Crystal record: YBiSc2O6 (P-3m1)

YBiSc2O6 was modelled from YScO3 (P63/mmc) by making a 1 + 1 superlattice of Y and Bi (0001) planes (on the ordered crystal's own axes).

Method
We optimised the atoms and lattice with plane-wave PBE in VASP, keeping the symmetry. We then ran the hybrid HSE06 (VASP) on the result. For comparison we relaxed it with the machine-learned potential MACE-MPA-0.

Computing times, on virtual CPUs of a shared server
Method | k-points | One run
PBE (VASP) | 9×9×2 | not given
r2SCAN (GPAW) | 9×9×2 | 4.9 min on 8 CPUs
HSE06 (VASP) | 5×5×1 | not given
MACE-MPA-0 | n/a | under 1 s on 1 CPU
One run is the wall time to compute the 10-atom cell from scratch, at fixed geometry with those k-points, plus any analysis of its bands, orbitals and charges, which differs between methods.

A machine-learned potential finds that this structure, once disturbed, distorts and gains at least 7 meV per atom. The HSE06 k-mesh misses a band edge, which was reached by a step of 0.26 eV along the PBE bands. Spin-orbit coupling is left out of the properties listed below, though the crystal holds Bi.

Properties
Band gap (eV): PBE gives 1.46, HSE06 gives 2.42
Formation energy (eV/atom): PBE gives −2.928, MACE-MPA-0 gives −3.075
Volume per atom (Å³): PBE gives 14.37, MACE-MPA-0 gives 14.35
Bulk modulus (GPa): MACE-MPA-0 gives 135

In PBE the gap is indirect; the valence edge is mainly O p; the conduction edge is mainly Bi p.

Stability
At 0 K, MACE-MPA-0 finds it unstable, with imaginary vibration in a supercell of 40 atoms (down to 99i cm⁻¹).

Structure
data_YBiSc2O6
_symmetry_space_group_name_H-M 'P-3m1'
_symmetry_Int_Tables_number 164
_cell_length_a 3.615
_cell_length_b 3.615
_cell_length_c 12.698
_cell_angle_alpha 90
_cell_angle_beta 90
_cell_angle_gamma 120
loop_
_atom_site_label
_atom_site_fract_x
_atom_site_fract_y
_atom_site_fract_z
O1 0.6667 0.3333 0.4061
O2 0.6667 0.3333 0.0783
O3 0 0 0.2375
Sc1 0.6667 0.3333 0.2399
Bi1 0 0 0.5
Y1 0 0 0